Relaxed structures: Ba2AuSe

Films of Ba2AuSe were cut with (001) or (100) faces. Each has the bulk's composition, and bare surfaces. Indices refer to the conventional cell of the ordered crystal (Cmcm). The in-plane lattice was held at the bulk's, and all atoms relaxed.

The (001) surface of Ba2AuSe (Cmcm), 11.8 Å film, relaxed in r2SCAN:
20
Lattice="13.1013 -0.0316 0 -0.7942 4.5239 0 0 0 22.4011" pbc="T T F"
Ba 10.642 4.2 6.317
Se 7.491 3.647 6.499
Au 0.54 2.426 6.566
Ba 4.431 3.109 6.573
Au 11.654 2.046 8.696
Ba 1.538 0.27 8.802
Se 4.774 0.838 8.773
Ba 8.101 1.422 8.765
Au 0.596 2.436 11.201
Ba 4.314 3.089 11.201
Se 7.498 3.648 11.201
Ba 10.69 4.208 11.201
Ba 1.538 0.27 13.599
Se 4.774 0.838 13.628
Ba 8.101 1.422 13.636
Au 11.654 2.046 13.705
Au 0.54 2.426 15.835
Ba 4.431 3.109 15.829
Se 7.491 3.647 15.902
Ba 10.642 4.2 16.084

The (001) surface of Ba2AuSe (Cmcm), 11.8 Å film, relaxed in PBEsol:
20
Lattice="12.9514 -0.0204 0 -0.7814 4.4511 0 0 0 22.4011" pbc="T T F"
Ba 10.54 4.145 6.456
Se 7.418 3.596 6.571
Au 0.539 2.389 6.661
Ba 4.392 3.065 6.651
Se 4.737 0.832 8.816
Ba 8.001 1.405 8.814
Au 11.556 2.029 8.789
Ba 1.543 0.271 8.866
Au 0.446 2.372 11.201
Ba 4.269 3.044 11.201
Se 7.387 3.591 11.201
Ba 10.536 4.144 11.201
Ba 1.543 0.271 13.535
Se 4.737 0.832 13.585
Ba 8.001 1.405 13.587
Au 11.556 2.029 13.612
Au 0.539 2.389 15.74
Ba 4.392 3.065 15.75
Se 7.418 3.596 15.83
Ba 10.54 4.145 15.945

The (100) surface of Ba2AuSe (Cmcm), 11.3 Å film, relaxed in r2SCAN:
40
Lattice="4.8041 0 0 0 25.797 0 0 0 22.0184" pbc="T T F"
Se 3.603 7.821 6.51
Ba 3.603 11.015 6.499
Ba 1.201 14.782 6.499
Se 1.201 17.976 6.51
Ba 3.603 4.729 6.57
Ba 1.201 21.068 6.57
Au 3.603 1.022 6.663
Au 1.201 24.775 6.663
Au 1.201 11.92 8.602
Au 3.603 13.877 8.602
Se 1.201 4.828 8.672
Ba 1.201 8.122 8.653
Ba 3.603 17.675 8.653
Se 3.603 20.969 8.672
Ba 1.201 1.595 8.777
Ba 3.603 24.202 8.777
Au 3.603 1.053 11.009
Ba 3.603 4.813 11.009
Se 3.603 8.022 11.009
Ba 3.603 11.266 11.009
Ba 1.201 14.531 11.009
Se 1.201 17.775 11.009
Ba 1.201 20.984 11.009
Au 1.201 24.744 11.009
Ba 1.201 1.595 13.241
Ba 3.603 24.202 13.241
Se 1.201 4.828 13.347
Se 3.603 20.969 13.347
Ba 1.201 8.122 13.366
Au 1.201 11.92 13.417
Au 3.603 13.877 13.417
Ba 3.603 17.675 13.366
Au 3.603 1.022 15.355
Ba 3.603 4.729 15.448
Ba 1.201 21.068 15.448
Au 1.201 24.775 15.355
Se 3.603 7.821 15.508
Ba 3.603 11.015 15.519
Ba 1.201 14.782 15.519
Se 1.201 17.976 15.508

The (100) surface of Ba2AuSe (Cmcm), 11.3 Å film, relaxed in PBEsol:
40
Lattice="4.7147 0 0 0 25.5056 0 0 0 22.0184" pbc="T T F"
Ba 3.536 4.686 6.63
Se 3.536 7.732 6.559
Ba 3.536 10.888 6.6
Ba 1.179 14.618 6.6
Se 1.179 17.774 6.559
Ba 1.179 20.82 6.63
Au 3.536 0.903 6.706
Au 1.179 24.602 6.706
Au 1.179 11.826 8.648
Au 3.536 13.679 8.648
Se 1.179 4.785 8.712
Ba 1.179 8.025 8.694
Ba 3.536 17.481 8.694
Se 3.536 20.72 8.712
Ba 1.179 1.6 8.78
Ba 3.536 23.906 8.78
Au 3.536 0.932 11.009
Ba 3.536 4.752 11.009
Se 3.536 7.91 11.009
Ba 3.536 11.126 11.009
Ba 1.179 14.38 11.009
Se 1.179 17.595 11.009
Ba 1.179 20.753 11.009
Au 1.179 24.573 11.009
Ba 1.179 1.6 13.238
Ba 3.536 23.906 13.238
Se 1.179 4.785 13.306
Ba 1.179 8.025 13.324
Ba 3.536 17.481 13.324
Se 3.536 20.72 13.306
Au 1.179 11.826 13.37
Au 3.536 13.679 13.37
Au 3.536 0.903 15.313
Au 1.179 24.602 15.313
Ba 3.536 4.686 15.388
Ba 3.536 10.888 15.418
Ba 1.179 14.618 15.418
Ba 1.179 20.82 15.388
Se 3.536 7.732 15.459
Se 1.179 17.774 15.459
